Computed properties of SrCdO2 (P3121)

SrCdO2 was modelled from SrZnO2 (P3121) by replacing Zn by Cd.

Method
Structure relaxed by r2SCAN in our DFT code. Also run on that structure: the hybrid HSE06 (our DFT code). Relaxed separately: PBEsol (our DFT code) and the machine-learned potential MACE-MPA-0.

Computing times, on virtual CPUs of a shared AMD EPYC server
Method | k-points | One run
r2SCAN (our DFT code) | 5×5×4 | 61 s on 1 CPU
PBEsol (our DFT code) | 5×5×4 | 39 s on 1 CPU
r2SCAN+D4 (our DFT code) | 5×5×4 | 33 s on 1 CPU
M06-SX (VASP) | 3×3×2 | not given
HSE06 (our DFT code) | 3×3×2 | 50 s on 1 CPU
MACE-MPA-0 | n/a | under 1 s on 1 CPU
One run is the wall time to compute the 12-atom cell from scratch, at fixed geometry with those k-points, plus any analysis of its bands, orbitals and charges, which differs between methods.

Properties
Property | Method and value
Band gap (eV) | r2SCAN gives 1.93, HSE06 gives 2.84, PBEsol gives 1.51
Formation energy (eV/atom) | r2SCAN gives −2.011, PBEsol gives −1.860, MACE-MPA-0 gives −1.943
Volume per atom (Å³) | r2SCAN gives 17.90, PBEsol gives 17.60, MACE-MPA-0 gives 18.73
Bulk modulus (GPa) | PBEsol gives 83, MACE-MPA-0 gives 73
Harmonic-mean electron mass (m_e) | r2SCAN gives 0.378, PBEsol gives 0.362
Long-wavelength refractive index | r2SCAN gives 1.99, PBEsol gives 2.10
Shear modulus (GPa) | PBEsol gives 11, MACE-MPA-0 gives 16
Debye temperature from elasticity (K) | PBEsol gives 188, MACE-MPA-0 gives 226

In r2SCAN the gap is direct; the valence edge is mainly O p.

Stability
At 0 K, r2SCAN finds a vibration that is very soft or unstable.

Structure
data_SrCdO2
_symmetry_space_group_name_H-M 'P3121'
_symmetry_Int_Tables_number 152
_cell_length_a 5.95
_cell_length_b 5.95
_cell_length_c 7.008
_cell_angle_alpha 90
_cell_angle_beta 90
_cell_angle_gamma 120
loop_
_atom_site_label
_atom_site_fract_x
_atom_site_fract_y
_atom_site_fract_z
O1 0.6498 0.0462 0.0706
Cd1 0 0.3795 0.1667
Sr1 0.3583 0 0.3333

Sr has 4 O at 2.43 to 2.45 Å; Cd has 4 O at 2.14 to 2.23 Å.